Relaxed structures: Nb

One point defect at a time was put into pure Nb: Nb vacancy; H interstitial. The perfect cell has 32 atoms. Its lattice was held, and the atoms relaxed.

A neutral Nb vacancy in Nb (Im-3m), 32-atom cell, relaxed in PBE (Quantum ESPRESSO):
{"group": "Fm-3m", "cell": {"a": 13.227}, "sites": [["Nb", "4b", 0, 0, 0.5], ["Nb", "8c", 0.25, 0.25, 0.25], ["Nb", "24d", 0, 0.25, 0.25], ["Nb", "24e", 0, 0, 0.2564], ["Nb", "32f", 0.1187, 0.1187, 0.1187], ["Nb", "32f", 0.1279, 0.1279, 0.3721]]}

A neutral H interstitial in Nb (Im-3m), 32-atom cell, relaxed in PBE (Quantum ESPRESSO):
{"group": "I-42m", "cell": {"a": 9.353, "c": 13.227}, "sites": [["H", "2b", 0, 0, 0.5], ["Nb", "8i", 0.1245, 0.1245, 0.0628], ["Nb", "8i", 0.1251, 0.1251, 0.813], ["Nb", "8i", 0.1253, 0.1253, 0.3119], ["Nb", "8i", 0.1297, 0.1297, 0.5655], ["Nb", "16j", 0.1236, 0.3738, 0.1881], ["Nb", "16j", 0.1246, 0.3743, 0.938]]}
